Cubic TiNbVW from first principles

The starting structure is a calculated one from the Alexandria database (agm001293974).

r2SCAN: meta-GGA DFT (our DFT code), gave the structure
HSE06: hybrid DFT (our DFT code), relaxed for itself
PBEsol: plane-wave DFT (our DFT code), relaxed for itself
PET-OMAD-S: machine-learned potential, relaxed for itself

Computing times, on virtual CPUs of a shared AMD EPYC server
Method | k-points | One run
r2SCAN (our DFT code) | 11×11×11 | 39 s on 1 CPU
r2SCAN (VASP) | 11×11×11 | not given
PBEsol (our DFT code) | 11×11×11 | 34 s on 1 CPU
r2SCAN+rVV10 (our DFT code) | 11×11×11 | 57 s on 1 CPU
HSE06 (our DFT code) | 9×9×9 | 54 s on 4 CPUs
PET-OMAD-S | n/a | under 1 s on 1 CPU
One run is the wall time to compute the 4-atom cell from scratch, at fixed geometry with those k-points, plus any analysis of its bands, orbitals and charges, which differs between methods.

The Fermi velocity is from interpolated bands, which at times puts it 10 to 20% too low. HSE06 tends to make a metal's bands too wide and its moments too large, so a GGA is often nearer to measurement. The density of states is a broadened average over interpolated bands, and can be 20% or more from the value at the Fermi level itself.

Property | r2SCAN | HSE06 | PBEsol | PET-OMAD-S
Formation energy (eV/atom) | 0.036 | 0.084 | 0.022 | 0.010
Volume per atom (Å³) | 15.89 | 15.77 | 15.50 | 15.49
Bulk modulus (GPa) | n/a | 199 | 196 | 170
Density of states at E_F (states/eV per atom) | 1.61 | 1.29 | 1.63 | n/a
Shear modulus (GPa) | n/a | n/a | 51 | 29
Debye temperature from elasticity (K) | n/a | n/a | 303 | 230
Highest phonon at Γ (cm⁻¹) | 237 | n/a | 242 | 261
Mean Fermi velocity (10⁵ m/s) | 3.9 | 4.6 | 3.9 | n/a

It has no band gap in r2SCAN, and the states at the Fermi level are mainly V d and Ti d. It has none in HSE06 either.

At 0 K, r2SCAN finds no imaginary vibration at the zone centre. In r2SCAN it is unstable against its elements.

The crystal is cubic (F-43m). Its primitive cell in extended XYZ format, in Å:
4
Lattice="-2.2398 -2.2398 3.1675 0 -4.4796 0 2.2398 -2.2398 3.1675" pbc="T T T"
Ti 0 0 0
V 0 -2.24 1.584
Nb 0 -6.719 4.751
W 0 -4.48 3.168